Relaxed structures: ThGeO4

A uniaxial stress strained ThGeO4 along [100]. Positive strain is tensile. The atoms and the rest of the lattice relaxed, so that the only stress is the imposed one.

ThGeO4 (I41/amd), relaxed in r2SCAN+rVV10:
{"group": "I4_1/amd", "origin": 2, "cell": {"a": 7.236, "c": 6.548}, "sites": [["Ge", "4b", 0, 0.25, 0.375], ["O", "16h", 0, 0.0678, 0.1982], ["Th", "4a", 0, 0.25, 0.875]]}

ThGeO4 (I41/amd), -1% uniaxial strain along [100], relaxed in r2SCAN:
{"group": "Imma", "cell": {"a": 7.186, "b": 7.264, "c": 6.577}, "sites": [["Ge", "4e", 0, 0.25, 0.1263], ["O", "8h", 0, 0.0681, 0.3019], ["O", "8i", 0.1823, 0.25, 0.9487], ["Th", "4e", 0, 0.25, 0.6251]]}

ThGeO4 (I41/amd), -1% uniaxial strain along [100], relaxed in PBEsol:
{"group": "Imma", "cell": {"a": 7.165, "b": 7.244, "c": 6.552}, "sites": [["Ge", "4e", 0, 0.25, 0.1265], ["O", "8h", 0, 0.0673, 0.3041], ["O", "8i", 0.1831, 0.25, 0.9466], ["Th", "4e", 0, 0.25, 0.6252]]}

ThGeO4 (I41/amd), -1% uniaxial strain along [100], relaxed in r2SCAN+rVV10:
{"group": "Imma", "cell": {"a": 7.164, "b": 7.242, "c": 6.569}, "sites": [["Ge", "4e", 0, 0.25, 0.1264], ["O", "8h", 0, 0.0677, 0.3018], ["O", "8i", 0.1827, 0.25, 0.9489], ["Th", "4e", 0, 0.25, 0.6252]]}

ThGeO4 (I41/amd), -2% uniaxial strain along [100], relaxed in r2SCAN:
{"group": "Imma", "cell": {"a": 7.113, "b": 7.27, "c": 6.601}, "sites": [["Ge", "4e", 0, 0.25, 0.1278], ["O", "8h", 0, 0.068, 0.302], ["O", "8i", 0.1827, 0.25, 0.9494], ["Th", "4e", 0, 0.25, 0.6253]]}

ThGeO4 (I41/amd), -2% uniaxial strain along [100], relaxed in PBEsol:
{"group": "Imma", "cell": {"a": 7.093, "b": 7.25, "c": 6.576}, "sites": [["Ge", "4e", 0, 0.25, 0.128], ["O", "8h", 0, 0.0672, 0.3043], ["O", "8i", 0.1834, 0.25, 0.9474], ["Th", "4e", 0, 0.25, 0.6254]]}

ThGeO4 (I41/amd), -2% uniaxial strain along [100], relaxed in r2SCAN+rVV10:
{"group": "Imma", "cell": {"a": 7.091, "b": 7.247, "c": 6.593}, "sites": [["Ge", "4e", 0, 0.25, 0.1279], ["O", "8h", 0, 0.0676, 0.302], ["O", "8i", 0.1831, 0.25, 0.9496], ["Th", "4e", 0, 0.25, 0.6254]]}

ThGeO4 (I41/amd), -3% uniaxial strain along [100], relaxed in r2SCAN:
{"group": "Imma", "cell": {"a": 7.041, "b": 7.276, "c": 6.626}, "sites": [["Ge", "4e", 0, 0.25, 0.1294], ["O", "8h", 0, 0.068, 0.3021], ["O", "8i", 0.1831, 0.25, 0.9502], ["Th", "4e", 0, 0.25, 0.6256]]}

ThGeO4 (I41/amd), -3% uniaxial strain along [100], relaxed in PBEsol:
{"group": "Imma", "cell": {"a": 7.02, "b": 7.256, "c": 6.601}, "sites": [["Ge", "4e", 0, 0.25, 0.1297], ["O", "8h", 0, 0.0672, 0.3045], ["O", "8i", 0.1837, 0.25, 0.9482], ["Th", "4e", 0, 0.25, 0.6258]]}

ThGeO4 (I41/amd), -3% uniaxial strain along [100], relaxed in r2SCAN+rVV10:
{"group": "Imma", "cell": {"a": 7.019, "b": 7.253, "c": 6.619}, "sites": [["Ge", "4e", 0, 0.25, 0.1296], ["O", "8h", 0, 0.0675, 0.3022], ["O", "8i", 0.1833, 0.25, 0.9504], ["Th", "4e", 0, 0.25, 0.6259]]}

ThGeO4 (I41/amd), -3% uniaxial strain along [100], other dimensions held, relaxed in r2SCAN:
{"group": "Imma", "cell": {"a": 7.041, "b": 7.259, "c": 6.555}, "sites": [["Ge", "4e", 0, 0.25, 0.1292], ["O", "8h", 0, 0.0674, 0.3022], ["O", "8i", 0.1835, 0.25, 0.9501], ["Th", "4e", 0, 0.25, 0.6258]]}

ThGeO4 (I41/amd), -3% uniaxial strain along [100], other dimensions held, relaxed in PBEsol:
{"group": "Imma", "cell": {"a": 7.02, "b": 7.238, "c": 6.53}, "sites": [["Ge", "4e", 0, 0.25, 0.1295], ["O", "8h", 0, 0.0665, 0.3045], ["O", "8i", 0.1841, 0.25, 0.9481], ["Th", "4e", 0, 0.25, 0.6259]]}

ThGeO4 (I41/amd), -3% uniaxial strain along [100], other dimensions held, relaxed in r2SCAN+rVV10:
{"group": "Imma", "cell": {"a": 7.019, "b": 7.236, "c": 6.547}, "sites": [["Ge", "4e", 0, 0.25, 0.1294], ["O", "8h", 0, 0.0669, 0.3022], ["O", "8i", 0.1838, 0.25, 0.9503], ["Th", "4e", 0, 0.25, 0.626]]}
